Crystal record: Zr3TiMo2N6 (C2/m)

The starting structure is that of MoN (P6_3/mmc), with 1/2 of the Mo replaced by Zr and 1/6 of the Mo replaced by Ti in one ordered arrangement.

Method
Our DFT code relaxed the cell in r2SCAN, with our DFT code's soft PAW datasets, plane waves to 500 eV, Gaussian smearing of 0.1 eV. That geometry also served for the hybrid HSE06 (our DFT code). A copy was also relaxed with PBEsol (our DFT code).

Computing times, on virtual CPUs of a shared AMD EPYC server
Method | k-points | One run
r2SCAN (our DFT code) | 10×5×10 | 96 s on 1 CPU
r2SCAN (VASP) | 10×5×10 | not given
PBEsol (our DFT code) | 10×5×10 | 80 s on 1 CPU
OFR2 (VASP) | 10×5×10 | not given
r2SCAN+D3(BJ) (our DFT code) | 10×5×10 | 85 s on 1 CPU
HSE06 (our DFT code) | 10×5×10 | 76 s on 12 CPUs
HSE03 (our DFT code) | 10×5×10 | 66 s on 12 CPUs
One run is the wall time to compute the 12-atom cell from scratch, at fixed geometry with those k-points, plus any analysis of its bands, orbitals and charges, which differs between methods.

HSE06 tends to make a metal's bands too wide and its moments too large, so a GGA is often nearer to measurement. The density of states is a broadened average over interpolated bands, and can be 20% or more from the value at the Fermi level itself.

Structure
The crystal is monoclinic (C2/m). Its primitive cell in extended XYZ format, in Å:
12
Lattice="0 3.0528 0 0.01 0 5.6394 7.8755 -1.5264 0.0122" pbc="T T T"
N 7.026 1.526 1.415
N 6.083 0 4.162
N 1.803 1.526 1.49
N 0.86 0 4.237
N 4.392 0 1.401
N 3.494 1.526 4.251
Ti 0 1.526 0
Zr 5.38 1.526 5.627
Zr 0.005 1.526 2.82
Zr 2.505 0 0.024
Mo 5.055 1.526 2.814
Mo 2.831 0 2.838

Properties
Property | Method and value
Formation energy (eV/atom) | r2SCAN gives −1.192, PBEsol gives −1.204
Volume per atom (Å³) | r2SCAN gives 11.30, PBEsol gives 11.02
Bulk modulus (GPa) | PBEsol gives 273
Density of states within 0.4 eV of E_F (states/eV per atom) | r2SCAN gives 0.39, HSE06 gives 0.28, PBEsol gives 0.42
Shear modulus (GPa) | PBEsol gives 152
Debye temperature from elasticity (K) | PBEsol gives 670

It has no band gap in r2SCAN, and the states at the Fermi level are mainly Mo d and Zr d. It has none in HSE06 or HSE03 either. The machine-learned potential MACE-MPA-0 disagrees on the shear modulus, giving 111 GPa.

Stability
At 0 K, PBEsol finds no imaginary vibration at the zone centre.